Relaxed structures: WMoP2Cl2

In WMoP2Cl2, every Cl atom was replaced by F, Br or I. Each began in the structure of WMoP2Cl2, and the atoms and the lattice relaxed within its symmetry.

WMoP2Br2 (P-6m2), unstable to distortion according to a learned potential, relaxed in PBE+D3(BJ) (VASP):
{"group": "P-6m2", "cell": {"a": 3.155, "c": 12.259}, "sites": [["Br", "2i", "2/3", "1/3", 0.3435], ["Mo", "1e", "2/3", "1/3", 0], ["P", "2h", "1/3", "2/3", 0.1319], ["W", "1d", "1/3", "2/3", 0.5]]}

WMoP2I2 (P-6m2), unstable to distortion according to a learned potential, relaxed in PBE+D3(BJ) (VASP):
{"group": "P-6m2", "cell": {"a": 3.328, "c": 12.171}, "sites": [["I", "2i", "2/3", "1/3", 0.333], ["Mo", "1e", "2/3", "1/3", 0], ["P", "2h", "1/3", "2/3", 0.1217], ["W", "1d", "1/3", "2/3", 0.5]]}

WMoP2Br2 (P-6m2), held on the lattice of WMoP2Cl2, relaxed in PBE+D3(BJ) (VASP):
{"group": "P-6m2", "cell": {"a": 3.007, "c": 12.855}, "sites": [["Br", "2i", "2/3", "1/3", 0.3459], ["Mo", "1e", "2/3", "1/3", 0], ["P", "2h", "1/3", "2/3", 0.1344], ["W", "1d", "1/3", "2/3", 0.5]]}
